Relaxed structures: WO2

Biaxial strain was applied to WO2 in the (001) plane. Positive strain is tensile. The atoms and the rest of the lattice relaxed, so that the only stress is the imposed one.

WO2 (P42/mnm), -3% biaxial strain in the (001) plane, relaxed in LDA (VASP):
{"group": "P4_2/mnm", "cell": {"a": 4.79, "c": 2.735}, "sites": [["O", "4f", 0.217, 0.783, 0.5], ["W", "2a", 0, 0, 0]]}

WO2 (P42/mnm), -1.5% biaxial strain in the (001) plane, relaxed in LDA (VASP):
{"group": "P4_2/mnm", "cell": {"a": 4.864, "c": 2.695}, "sites": [["O", "4f", 0.2186, 0.7814, 0.5], ["W", "2a", 0, 0, 0]]}

WO2 (P42/mnm), +1.5% biaxial strain in the (001) plane, relaxed in LDA (VASP):
{"group": "P4_2/mnm", "cell": {"a": 5.012, "c": 2.643}, "sites": [["O", "4f", 0.2205, 0.7795, 0.5], ["W", "2a", 0, 0, 0]]}

WO2 (P42/mnm), +3% biaxial strain in the (001) plane, relaxed in LDA (VASP):
{"group": "P4_2/mnm", "cell": {"a": 5.086, "c": 2.625}, "sites": [["O", "4f", 0.2207, 0.7793, 0.5], ["W", "2a", 0, 0, 0]]}

WO2 (P42/mnm), +3% biaxial strain in the (001) plane, other dimensions held, relaxed in LDA (VASP):
{"group": "P4_2/mnm", "cell": {"a": 5.086, "c": 2.666}, "sites": [["O", "4f", 0.2199, 0.7801, 0.5], ["W", "2a", 0, 0, 0]]}
